Trigonal LiLaV3O8 from first principles

The starting structure is that of LiYMo3O8 (P3m1), with Mo replaced by V, and Y replaced by La.

Method
VASP relaxed the atoms and the lattice in PBE+U, with PBE PAW potentials (Li_sv, O, V_pv, La), a 520 eV cutoff, Gaussian smearing of 0.05 eV, U = 3.25 eV on V d and 5×5×5 k-points along the computed cell's own vectors. r2SCAN was run once at that geometry, with no U, from the same starting spins. The spins are collinear and spin–orbit coupling is left out, so no moment has an orbital part. An atom's moment is the part within a sphere round it, so the atoms' moments needn't add up to the cell's. In a test, such moments on V to Ni lay typically 0.2 to 0.4 μB from measured ordered moments. In a test, a search of spin orders like the one below ended with antiparallel spins for three in four known antiferromagnets, and with parallel ones for seven in eight ferromagnets.

Computing times, on virtual CPUs of a shared server
Method | k-points | Work | Runs | Total CPU time
PBE+U (VASP) | 5×5×5 | 1 cell of 13 atoms, relaxed | 22 | 10 h
r2SCAN (VASP) | 5×5×5 | 1 cell of 13 atoms, fixed geometry | 1 | 65 min
A total includes any relaxation, mostly from another method's geometry, and further runs for band edges, spin states, other properties or references, whose cells and meshes can differ.

The PBE+U formation energy is against the pure elements, each relaxed by the same method but with no U on V. It includes the fitted corrections of Wang et al. (2021) that the Materials Project uses: −0.687 eV for each O and −1.700 eV for each V. In a test on known compounds, such values lay typically 0.05 eV per atom from measured enthalpies, and over 0.18 in one case of ten. It doesn't show whether the crystal is stable against other compounds.

Structure
The crystal is trigonal (P3). Its 13-atom cell in JSON:
{"lattice_angstrom": [[5.976, 0.0, 0.0], [-2.988, 5.1753, 0.0], [0.0, 0.0, 5.1708]], "species": ["Li", "O", "O", "O", "O", "O", "O", "O", "O", "V", "V", "V", "La"], "fractional": [[0.9995, 0.9982, 0.6828], [0.9995, 0.9982, 0.0448], [0.0214, 0.5237, 0.0565], [0.5031, 0.9762, 0.0565], [0.474, 0.4945, 0.0565], [0.3328, 0.6648, 0.45], [0.2983, 0.1337, 0.461], [0.8363, 0.6993, 0.461], [0.8639, 0.1614, 0.461], [0.1704, 0.337, 0.2479], [0.6606, 0.8302, 0.2479], [0.1674, 0.8272, 0.2479], [0.6662, 0.3315, 0.7442]]}

Spin moments in μB, in the same order of atoms:
PBE+U: 0.00 0.01 −0.04 −0.04 −0.04 0.00 −0.03 −0.03 −0.03 1.03 1.03 1.03 0.00
r2SCAN: 0.00 0.02 −0.05 −0.05 −0.05 0.01 −0.03 −0.03 −0.03 1.01 1.01 1.01 0.01

Results
Property | Method and value
Net spin moment of the 13-atom cell | PBE+U gives 3.00 μB, r2SCAN gives 3.00 μB
Formation energy | PBE+U gives −2.772 eV/atom
Volume | PBE+U gives 12.30 Å³ per atom

In PBE+U the state given has parallel spins, and a gap at the computed k-points. Its spins started with sizes of 3 μB on V. The crystal was first relaxed from a start with parallel spins, and two other patterns of signs were then tried at that geometry. The first state was taken further. The nearest other had antiparallel spins that cancel, and lay 2 meV per atom of V above it. So small a difference leaves the true order open. While the symmetry was kept, the lowest of these states had partly filled d levels and no gap. So it was relaxed again with no symmetry, which lets the d orbitals fill otherwise. That lowered it by 91 meV per atom, and gave the structure and values here. The orders weren't compared again. Any distortions of under 0.02 Å were then averaged out. The crystal started in the space group P3m1 and ended in P3. That change may belong to this one state at 0 K, and need not be seen in a sample.